Relaxed structures: InGa6N4As3

Biaxial strain was applied to InGa6N4As3 in the (0001) plane. Positive strain is tensile. Indices refer to the conventional cell of the ordered crystal (R3m). The atoms and the rest of the lattice relaxed, so that the only stress is the imposed one.

InGa6N4As3 (R3m), relaxed in HSE06:
{"group": "R3m", "cell": {"a": 3.58, "c": 62.497}, "sites": [["As", "3a", 0, 0, 0.1056], ["As", "3a", 0, 0, 0.5402], ["As", "3a", 0, 0, 0.676], ["Ga", "3a", 0, 0, 0.2856], ["Ga", "3a", 0, 0, 0.4215], ["Ga", "3a", 0, 0, 0.5793], ["Ga", "3a", 0, 0, 0.7151], ["Ga", "3a", 0, 0, 0.8563], ["Ga", "3a", 0, 0, 0.992], ["In", "3a", 0, 0, 0.1475], ["N", "3a", 0, 0, 0.2545], ["N", "3a", 0, 0, 0.3903], ["N", "3a", 0, 0, 0.8253], ["N", "3a", 0, 0, 0.9609]]}

InGa6N4As3 (R3m), relaxed in HSE12s:
{"group": "R3m", "cell": {"a": 3.568, "c": 62.359}, "sites": [["As", "3a", 0, 0, 0.1056], ["As", "3a", 0, 0, 0.5402], ["As", "3a", 0, 0, 0.676], ["Ga", "3a", 0, 0, 0.2856], ["Ga", "3a", 0, 0, 0.4214], ["Ga", "3a", 0, 0, 0.5793], ["Ga", "3a", 0, 0, 0.7151], ["Ga", "3a", 0, 0, 0.8562], ["Ga", "3a", 0, 0, 0.9919], ["In", "3a", 0, 0, 0.1475], ["N", "3a", 0, 0, 0.2546], ["N", "3a", 0, 0, 0.3903], ["N", "3a", 0, 0, 0.8253], ["N", "3a", 0, 0, 0.9609]]}

InGa6N4As3 (R3m), -1% biaxial strain in the (0001) plane, relaxed in r2SCAN:
{"group": "R3m", "cell": {"a": 3.546, "c": 62.768}, "sites": [["As", "3a", 0, 0, 0.1055], ["As", "3a", 0, 0, 0.5404], ["As", "3a", 0, 0, 0.6761], ["Ga", "3a", 0, 0, 0.2856], ["Ga", "3a", 0, 0, 0.4212], ["Ga", "3a", 0, 0, 0.5793], ["Ga", "3a", 0, 0, 0.715], ["Ga", "3a", 0, 0, 0.8563], ["Ga", "3a", 0, 0, 0.9919], ["In", "3a", 0, 0, 0.1473], ["N", "3a", 0, 0, 0.2546], ["N", "3a", 0, 0, 0.3903], ["N", "3a", 0, 0, 0.8255], ["N", "3a", 0, 0, 0.961]]}

InGa6N4As3 (R3m), -1% biaxial strain in the (0001) plane, relaxed in PBEsol:
{"group": "R3m", "cell": {"a": 3.525, "c": 63.25}, "sites": [["As", "3a", 0, 0, 0.1057], ["As", "3a", 0, 0, 0.5408], ["As", "3a", 0, 0, 0.6763], ["Ga", "3a", 0, 0, 0.2856], ["Ga", "3a", 0, 0, 0.4208], ["Ga", "3a", 0, 0, 0.5797], ["Ga", "3a", 0, 0, 0.7152], ["Ga", "3a", 0, 0, 0.856], ["Ga", "3a", 0, 0, 0.9914], ["In", "3a", 0, 0, 0.1474], ["N", "3a", 0, 0, 0.2547], ["N", "3a", 0, 0, 0.3901], ["N", "3a", 0, 0, 0.8256], ["N", "3a", 0, 0, 0.9608]]}

InGa6N4As3 (R3m), -1% biaxial strain in the (0001) plane, relaxed in HSE06:
{"group": "R3m", "cell": {"a": 3.544, "c": 62.808}, "sites": [["As", "3a", 0, 0, 0.1056], ["As", "3a", 0, 0, 0.5404], ["As", "3a", 0, 0, 0.6762], ["Ga", "3a", 0, 0, 0.2856], ["Ga", "3a", 0, 0, 0.4213], ["Ga", "3a", 0, 0, 0.5793], ["Ga", "3a", 0, 0, 0.715], ["Ga", "3a", 0, 0, 0.8562], ["Ga", "3a", 0, 0, 0.9918], ["In", "3a", 0, 0, 0.1473], ["N", "3a", 0, 0, 0.2546], ["N", "3a", 0, 0, 0.3903], ["N", "3a", 0, 0, 0.8254], ["N", "3a", 0, 0, 0.9609]]}

InGa6N4As3 (R3m), -0.5% biaxial strain in the (0001) plane, relaxed in r2SCAN:
{"group": "R3m", "cell": {"a": 3.564, "c": 62.599}, "sites": [["As", "3a", 0, 0, 0.3239], ["As", "3a", 0, 0, 0.4597], ["As", "3a", 0, 0, 0.8946], ["Ga", "3a", 0, 0, 0.008], ["Ga", "3a", 0, 0, 0.1437], ["Ga", "3a", 0, 0, 0.285], ["Ga", "3a", 0, 0, 0.4207], ["Ga", "3a", 0, 0, 0.5787], ["Ga", "3a", 0, 0, 0.7144], ["In", "3a", 0, 0, 0.8526], ["N", "3a", 0, 0, 0.0391], ["N", "3a", 0, 0, 0.1745], ["N", "3a", 0, 0, 0.6097], ["N", "3a", 0, 0, 0.7454]]}

InGa6N4As3 (R3m), -0.5% biaxial strain in the (0001) plane, relaxed in PBEsol:
{"group": "R3m", "cell": {"a": 3.543, "c": 63.04}, "sites": [["As", "3a", 0, 0, 0.1056], ["As", "3a", 0, 0, 0.5406], ["As", "3a", 0, 0, 0.6762], ["Ga", "3a", 0, 0, 0.2856], ["Ga", "3a", 0, 0, 0.4209], ["Ga", "3a", 0, 0, 0.5797], ["Ga", "3a", 0, 0, 0.7152], ["Ga", "3a", 0, 0, 0.8561], ["Ga", "3a", 0, 0, 0.9915], ["In", "3a", 0, 0, 0.1474], ["N", "3a", 0, 0, 0.2546], ["N", "3a", 0, 0, 0.3901], ["N", "3a", 0, 0, 0.8255], ["N", "3a", 0, 0, 0.9608]]}

InGa6N4As3 (R3m), -0.5% biaxial strain in the (0001) plane, relaxed in HSE06:
{"group": "R3m", "cell": {"a": 3.562, "c": 62.65}, "sites": [["As", "3a", 0, 0, 0.1056], ["As", "3a", 0, 0, 0.5403], ["As", "3a", 0, 0, 0.6761], ["Ga", "3a", 0, 0, 0.2856], ["Ga", "3a", 0, 0, 0.4214], ["Ga", "3a", 0, 0, 0.5793], ["Ga", "3a", 0, 0, 0.7151], ["Ga", "3a", 0, 0, 0.8562], ["Ga", "3a", 0, 0, 0.9919], ["In", "3a", 0, 0, 0.1474], ["N", "3a", 0, 0, 0.2546], ["N", "3a", 0, 0, 0.3903], ["N", "3a", 0, 0, 0.8254], ["N", "3a", 0, 0, 0.9609]]}

InGa6N4As3 (R3m), +0.5% biaxial strain in the (0001) plane, relaxed in r2SCAN:
{"group": "R3m", "cell": {"a": 3.6, "c": 62.278}, "sites": [["As", "3a", 0, 0, 0.3241], ["As", "3a", 0, 0, 0.4599], ["As", "3a", 0, 0, 0.8946], ["Ga", "3a", 0, 0, 0.0079], ["Ga", "3a", 0, 0, 0.1435], ["Ga", "3a", 0, 0, 0.285], ["Ga", "3a", 0, 0, 0.4207], ["Ga", "3a", 0, 0, 0.5785], ["Ga", "3a", 0, 0, 0.7144], ["In", "3a", 0, 0, 0.8525], ["N", "3a", 0, 0, 0.0391], ["N", "3a", 0, 0, 0.1746], ["N", "3a", 0, 0, 0.6097], ["N", "3a", 0, 0, 0.7455]]}

InGa6N4As3 (R3m), +0.5% biaxial strain in the (0001) plane, relaxed in PBEsol:
{"group": "R3m", "cell": {"a": 3.579, "c": 62.639}, "sites": [["As", "3a", 0, 0, 0.1056], ["As", "3a", 0, 0, 0.5404], ["As", "3a", 0, 0, 0.6761], ["Ga", "3a", 0, 0, 0.2856], ["Ga", "3a", 0, 0, 0.4212], ["Ga", "3a", 0, 0, 0.5796], ["Ga", "3a", 0, 0, 0.7153], ["Ga", "3a", 0, 0, 0.8562], ["Ga", "3a", 0, 0, 0.9917], ["In", "3a", 0, 0, 0.1475], ["N", "3a", 0, 0, 0.2545], ["N", "3a", 0, 0, 0.3902], ["N", "3a", 0, 0, 0.8254], ["N", "3a", 0, 0, 0.9608]]}

InGa6N4As3 (R3m), +0.5% biaxial strain in the (0001) plane, relaxed in HSE06:
{"group": "R3m", "cell": {"a": 3.598, "c": 62.345}, "sites": [["As", "3a", 0, 0, 0.1055], ["As", "3a", 0, 0, 0.5401], ["As", "3a", 0, 0, 0.676], ["Ga", "3a", 0, 0, 0.2856], ["Ga", "3a", 0, 0, 0.4215], ["Ga", "3a", 0, 0, 0.5792], ["Ga", "3a", 0, 0, 0.7151], ["Ga", "3a", 0, 0, 0.8563], ["Ga", "3a", 0, 0, 0.992], ["In", "3a", 0, 0, 0.1475], ["N", "3a", 0, 0, 0.2545], ["N", "3a", 0, 0, 0.3904], ["N", "3a", 0, 0, 0.8253], ["N", "3a", 0, 0, 0.9609]]}

InGa6N4As3 (R3m), +1% biaxial strain in the (0001) plane, relaxed in r2SCAN:
{"group": "R3m", "cell": {"a": 3.618, "c": 62.129}, "sites": [["As", "3a", 0, 0, 0.1053], ["As", "3a", 0, 0, 0.54], ["As", "3a", 0, 0, 0.6759], ["Ga", "3a", 0, 0, 0.2856], ["Ga", "3a", 0, 0, 0.4216], ["Ga", "3a", 0, 0, 0.5792], ["Ga", "3a", 0, 0, 0.7151], ["Ga", "3a", 0, 0, 0.8565], ["Ga", "3a", 0, 0, 0.9922], ["In", "3a", 0, 0, 0.1476], ["N", "3a", 0, 0, 0.2544], ["N", "3a", 0, 0, 0.3903], ["N", "3a", 0, 0, 0.8254], ["N", "3a", 0, 0, 0.9609]]}

InGa6N4As3 (R3m), +1% biaxial strain in the (0001) plane, relaxed in PBEsol:
{"group": "R3m", "cell": {"a": 3.596, "c": 62.449}, "sites": [["As", "3a", 0, 0, 0.1055], ["As", "3a", 0, 0, 0.5403], ["As", "3a", 0, 0, 0.6761], ["Ga", "3a", 0, 0, 0.2856], ["Ga", "3a", 0, 0, 0.4213], ["Ga", "3a", 0, 0, 0.5795], ["Ga", "3a", 0, 0, 0.7153], ["Ga", "3a", 0, 0, 0.8562], ["Ga", "3a", 0, 0, 0.9918], ["In", "3a", 0, 0, 0.1476], ["N", "3a", 0, 0, 0.2545], ["N", "3a", 0, 0, 0.3902], ["N", "3a", 0, 0, 0.8253], ["N", "3a", 0, 0, 0.9608]]}

InGa6N4As3 (R3m), +1% biaxial strain in the (0001) plane, relaxed in HSE06:
{"group": "R3m", "cell": {"a": 3.616, "c": 62.196}, "sites": [["As", "3a", 0, 0, 0.3241], ["As", "3a", 0, 0, 0.46], ["As", "3a", 0, 0, 0.8945], ["Ga", "3a", 0, 0, 0.0079], ["Ga", "3a", 0, 0, 0.1436], ["Ga", "3a", 0, 0, 0.2849], ["Ga", "3a", 0, 0, 0.4208], ["Ga", "3a", 0, 0, 0.5784], ["Ga", "3a", 0, 0, 0.7144], ["In", "3a", 0, 0, 0.8524], ["N", "3a", 0, 0, 0.0391], ["N", "3a", 0, 0, 0.1748], ["N", "3a", 0, 0, 0.6096], ["N", "3a", 0, 0, 0.7455]]}

InGa6N4As3 (R3m), +1% biaxial strain in the (0001) plane, relaxed in HSE12s:
{"group": "R3m", "cell": {"a": 3.604, "c": 62.061}, "sites": [["As", "3a", 0, 0, 0.1055], ["As", "3a", 0, 0, 0.54], ["As", "3a", 0, 0, 0.6759], ["Ga", "3a", 0, 0, 0.2856], ["Ga", "3a", 0, 0, 0.4216], ["Ga", "3a", 0, 0, 0.5793], ["Ga", "3a", 0, 0, 0.7151], ["Ga", "3a", 0, 0, 0.8563], ["Ga", "3a", 0, 0, 0.992], ["In", "3a", 0, 0, 0.1476], ["N", "3a", 0, 0, 0.2545], ["N", "3a", 0, 0, 0.3904], ["N", "3a", 0, 0, 0.8252], ["N", "3a", 0, 0, 0.9609]]}

InGa6N4As3 (R3m), +1% biaxial strain in the (0001) plane, other dimensions held, relaxed in r2SCAN:
{"group": "R3m", "cell": {"a": 3.618, "c": 62.432}, "sites": [["As", "3a", 0, 0, 0.1053], ["As", "3a", 0, 0, 0.54], ["As", "3a", 0, 0, 0.6759], ["Ga", "3a", 0, 0, 0.2856], ["Ga", "3a", 0, 0, 0.4216], ["Ga", "3a", 0, 0, 0.5792], ["Ga", "3a", 0, 0, 0.715], ["Ga", "3a", 0, 0, 0.8565], ["Ga", "3a", 0, 0, 0.9921], ["In", "3a", 0, 0, 0.1476], ["N", "3a", 0, 0, 0.2545], ["N", "3a", 0, 0, 0.3904], ["N", "3a", 0, 0, 0.8254], ["N", "3a", 0, 0, 0.961]]}

InGa6N4As3 (R3m), +1% biaxial strain in the (0001) plane, other dimensions held, relaxed in PBEsol:
{"group": "R3m", "cell": {"a": 3.596, "c": 62.836}, "sites": [["As", "3a", 0, 0, 0.1055], ["As", "3a", 0, 0, 0.5403], ["As", "3a", 0, 0, 0.6761], ["Ga", "3a", 0, 0, 0.2856], ["Ga", "3a", 0, 0, 0.4212], ["Ga", "3a", 0, 0, 0.5796], ["Ga", "3a", 0, 0, 0.7153], ["Ga", "3a", 0, 0, 0.8562], ["Ga", "3a", 0, 0, 0.9917], ["In", "3a", 0, 0, 0.1476], ["N", "3a", 0, 0, 0.2545], ["N", "3a", 0, 0, 0.3903], ["N", "3a", 0, 0, 0.8254], ["N", "3a", 0, 0, 0.9608]]}

InGa6N4As3 (R3m), +1% biaxial strain in the (0001) plane, other dimensions held, relaxed in HSE06:
{"group": "R3m", "cell": {"a": 3.616, "c": 62.495}, "sites": [["As", "3a", 0, 0, 0.3241], ["As", "3a", 0, 0, 0.46], ["As", "3a", 0, 0, 0.8945], ["Ga", "3a", 0, 0, 0.0079], ["Ga", "3a", 0, 0, 0.1437], ["Ga", "3a", 0, 0, 0.2849], ["Ga", "3a", 0, 0, 0.4208], ["Ga", "3a", 0, 0, 0.5784], ["Ga", "3a", 0, 0, 0.7144], ["In", "3a", 0, 0, 0.8524], ["N", "3a", 0, 0, 0.0391], ["N", "3a", 0, 0, 0.1747], ["N", "3a", 0, 0, 0.6096], ["N", "3a", 0, 0, 0.7455]]}
